Relaxed structures: Sr3CaZn2

Films of Sr3CaZn2 with (110) faces were cut to different thicknesses. Each has the bulk's composition, and bare surfaces. The in-plane lattice was held at the bulk's, and all atoms relaxed.

Sr3CaZn2 (P4mm), relaxed in PBEsol:
{"group": "P4mm", "cell": {"a": 3.83, "c": 13.771}, "sites": [["Ca", "1b", 0.5, 0.5, 0.7779], ["Sr", "1a", 0, 0, 0.0023], ["Sr", "1a", 0, 0, 0.274], ["Sr", "1b", 0.5, 0.5, 0.5183], ["Zn", "1a", 0, 0, 0.659], ["Zn", "1b", 0.5, 0.5, 0.1387]]}

The (110) surface of Sr3CaZn2 (P4mm), 5.4 Å film, relaxed in r2SCAN:
12
Lattice="14.094 0 0 0 5.5009 0 0 0 15.7152" pbc="T T F"
Sr 6.809 0 6.405
Sr 0.035 2.75 6.362
Sr 10.165 2.75 6.385
Ca 3.063 0 6.578
Zn 4.83 2.75 6.747
Zn 12.163 0 6.861
Zn 12.163 2.75 8.854
Zn 4.83 0 8.968
Ca 3.063 2.75 9.137
Sr 10.165 0 9.33
Sr 6.809 2.75 9.31
Sr 0.035 0 9.353

The (110) surface of Sr3CaZn2 (P4mm), 5.4 Å film, relaxed in PBEsol:
12
Lattice="13.7693 0 0 0 5.4163 0 0 0 15.7152" pbc="T T F"
Sr 6.678 0 6.417
Sr 0.048 2.708 6.373
Sr 9.905 2.708 6.397
Ca 2.974 0 6.575
Zn 4.728 2.708 6.791
Zn 11.879 0 6.896
Zn 11.879 2.708 8.819
Zn 4.728 0 8.924
Ca 2.974 2.708 9.141
Sr 0.048 0 9.342
Sr 9.905 0 9.318
Sr 6.678 2.708 9.298

The (110) surface of Sr3CaZn2 (P4mm), 8.1 Å film, relaxed in r2SCAN:
18
Lattice="14.094 0 0 0 5.5009 0 0 0 18.4303" pbc="T T F"
Sr 6.783 0 6.358
Sr 0.005 2.75 6.397
Sr 10.236 2.75 6.386
Zn 12.137 0 6.647
Ca 3.11 0 6.729
Zn 4.782 2.75 6.685
Zn 4.968 0 9.215
Sr 10.165 0 9.215
Sr 14.01 0 9.215
Ca 3.096 2.75 9.215
Sr 6.845 2.75 9.215
Zn 12.101 2.75 9.215
Ca 3.11 0 11.702
Zn 4.782 2.75 11.745
Zn 12.137 0 11.783
Sr 0.005 2.75 12.034
Sr 10.236 2.75 12.044
Sr 6.783 0 12.072

The (110) surface of Sr3CaZn2 (P4mm), 8.1 Å film, relaxed in PBEsol:
18
Lattice="13.7693 0 0 0 5.4163 0 0 0 18.4303" pbc="T T F"
Sr 6.647 0 6.405
Sr 0.006 2.708 6.434
Sr 9.978 2.708 6.426
Ca 3.027 0 6.75
Zn 11.846 0 6.704
Zn 4.691 2.708 6.74
Zn 4.855 0 9.215
Sr 9.904 0 9.215
Sr 13.712 0 9.215
Ca 2.999 2.708 9.215
Sr 6.723 2.708 9.215
Zn 11.822 2.708 9.215
Ca 3.027 0 11.68
Zn 11.846 0 11.726
Zn 4.691 2.708 11.69
Sr 6.647 0 12.026
Sr 0.006 2.708 11.996
Sr 9.978 2.708 12.004

The (110) surface of Sr3CaZn2 (P4mm), 10.9 Å film, relaxed in r2SCAN:
24
Lattice="14.094 0 0 0 5.5009 0 0 0 21.1455" pbc="T T F"
Sr 6.73 0 6.305
Sr 10.244 2.75 6.269
Sr 0.052 2.75 6.376
Ca 3.068 0 6.744
Zn 12.184 0 6.658
Zn 4.711 2.75 6.719
Zn 12.092 2.75 8.945
Zn 4.951 0 9.119
Sr 10.209 0 9.184
Sr 6.837 2.75 9.173
Sr 13.986 0 9.253
Ca 3.161 2.75 9.329
Ca 3.161 0 11.817
Sr 13.986 2.75 11.892
Sr 6.837 0 11.973
Zn 4.951 2.75 12.027
Sr 10.209 2.75 11.962
Zn 12.092 0 12.201
Zn 4.711 0 14.427
Ca 3.068 2.75 14.401
Zn 12.184 2.75 14.488
Sr 0.052 0 14.77
Sr 6.73 2.75 14.841
Sr 10.244 0 14.876

The (110) surface of Sr3CaZn2 (P4mm), 10.9 Å film, relaxed in PBEsol:
24
Lattice="13.7693 0 0 0 5.4163 0 0 0 21.1455" pbc="T T F"
Sr 9.986 2.708 6.333
Sr 6.596 0 6.373
Sr 0.051 2.708 6.434
Zn 11.894 0 6.725
Ca 2.986 0 6.779
Zn 4.623 2.708 6.789
Zn 11.808 2.708 8.975
Zn 4.841 0 9.133
Sr 9.947 0 9.208
Sr 6.711 2.708 9.2
Sr 13.683 0 9.275
Ca 3.067 2.708 9.345
Ca 3.067 0 11.801
Sr 6.711 0 11.945
Sr 9.947 2.708 11.937
Sr 13.683 2.708 11.87
Zn 4.841 2.708 12.013
Zn 11.808 0 12.171
Zn 4.623 0 14.357
Ca 2.986 2.708 14.367
Zn 11.894 2.708 14.42
Sr 0.051 0 14.711
Sr 9.986 0 14.813
Sr 6.596 2.708 14.772
